Crystal record: HfGe2SiO8 (Pm)

HfGe2SiO8 was derived from HfSn2SiO8 (Pm; itself made from SnO2 by substitution) by replacing Sn by Ge.

PBEsol: plane-wave DFT (our DFT code), gave the structure
PBE0@PBE: hybrid DFT (GPAW), at the PBEsol geometry
MACE-MPA-0: machine-learned potential, relaxed for itself

Computing times, on virtual CPUs of a shared Intel Xeon (Granite Rapids) server
Method | k-points | One run
PBEsol (our DFT code) | 6×9×3 | 97 s on 1 CPU
r2SCAN (our DFT code) | 6×9×3 | 56 s on 1 CPU
PBE0@PBE (GPAW) | 3×5×2 | not given
MACE-MPA-0 | n/a | under 1 s on 1 CPU
One run is the wall time to compute the 12-atom cell from scratch, at fixed geometry with those k-points, plus any analysis of its bands, orbitals and charges, which differs between methods.

The crystal is monoclinic (Pm). Its primitive cell in extended XYZ format, in Å:
12
Lattice="4.4653 0 0.0226 0 2.9189 0 0.0449 0 8.9959" pbc="T T T"
O 0.924 1.459 3.579
O 3.44 1.459 1.081
O 1.428 0 1.578
O 3.073 0 3.183
O 0.991 1.459 8.059
O 3.669 1.459 5.332
O 1.402 0 5.774
O 3.117 0 7.502
Si 2.238 1.459 2.375
Ge 2.272 1.459 6.631
Ge 0.027 0 4.433
Hf 4.458 0 0.088

Hf has 6 O at 2.01 to 2.10 Å; Si has 6 O at 1.77 to 1.87 Å; Ge has 6 O at 1.89 to 1.92 Å.

At 0 K, MACE-MPA-0 finds no imaginary vibration in a supercell of 48 atoms.

Property | Method and value
Band gap (eV) | PBEsol gives 1.81, PBE0@PBE gives 4.46
Formation energy (eV/atom) | PBEsol gives −2.361, MACE-MPA-0 gives −2.441
Volume per atom (Å³) | PBEsol gives 9.77, MACE-MPA-0 gives 9.95
Bulk modulus (GPa) | MACE-MPA-0 gives 217
Harmonic-mean electron mass (m_e) | PBEsol gives 0.400
Harmonic-mean hole mass (m_e) | PBEsol gives 1.59

In PBEsol the gap is direct; the valence edge is mainly O p; the conduction edge is mainly Hf d and Ge s.